Tetragonal NbWMo2Si8 from first principles

This crystal was modelled from TiWMo2Si8 (P4/mmm; itself made from WMoSi4 by substitution) by replacing Ti by Nb.

Structure relaxed by r2SCAN in our DFT code. Relaxed separately: the hybrid HSE06 (our DFT code).

Computing times, on virtual CPUs of a shared AMD EPYC server
Method | k-points | One run
r2SCAN (our DFT code) | 10×10×2 | 47 s on 1 CPU
MS0 (VASP) | 10×10×2 | not given
r2SCAN+SOC (our DFT code) | 10×10×2 | 55 s on 2 CPUs
HSE06 (our DFT code) | 10×10×2 | 50 s on 4 CPUs
HISS (our DFT code) | 10×10×2 | 50 s on 4 CPUs
One run is the wall time to compute the 12-atom cell from scratch, at fixed geometry with those k-points, plus any analysis of its bands, orbitals and charges, which differs between methods.

The resistivity is only the part that phonons cause in a perfect, ordered crystal, by the Boltzmann equation with harmonic phonons and no thermal expansion. In tests, half of 74 compounds measured 1.1 to 2 times r2SCAN's value, or 1.2 to 2.1 times PBEsol's, in part from their defects. A quarter measured more, carbides often several times as much, and a few about a third less than was computed. Spin-orbit coupling is left out, and can matter with W: in tests with Ta, W, Re, Ir and Pt, leaving it out put the resistivity 4 to 36% low. The mean over directions is the inverse of the mean conductivity, and is near a polycrystal's value. HSE06 tends to make a metal's bands too wide and its moments too large, so a GGA is often nearer to measurement.

The crystal is tetragonal (P4/mmm). Its primitive cell in JSON:
{"lattice_angstrom": [[3.2173, 0.0, 0.0], [0.0, 3.2173, 0.0], [0.0, 0.0, 15.849]], "species": ["Si", "Si", "Si", "Si", "Si", "Si", "Si", "Si", "Nb", "Mo", "Mo", "W"], "fractional": [[0.5, 0.5, 0.8343], [0.0, 0.0, 0.0819], [0.0, 0.0, 0.9181], [0.5, 0.5, 0.1657], [0.5, 0.5, 0.329], [0.0, 0.0, 0.5869], [0.0, 0.0, 0.4131], [0.5, 0.5, 0.671], [0.5, 0.5, 0.5], [0.0, 0.0, 0.7539], [0.0, 0.0, 0.2461], [0.5, 0.5, 0.0]]}

At 0 K, r2SCAN finds no imaginary vibration in a supercell of 384 atoms.

Property | Method and value
Formation energy (eV/atom) | r2SCAN gives −0.417, HSE06 gives −0.489
Volume per atom (Å³) | r2SCAN gives 13.67, HSE06 gives 13.57
Resistivity from phonons at 300 K (mean over directions), in μΩ cm | r2SCAN gives 22.8
Bulk modulus (GPa) | HSE06 gives 220

It has no band gap in r2SCAN, and the states at the Fermi level are mainly Mo d and Nb d. It has none in HSE06 or HISS either. MS0 in the program VASP disagrees on the formation energy, giving −0.250 eV/atom.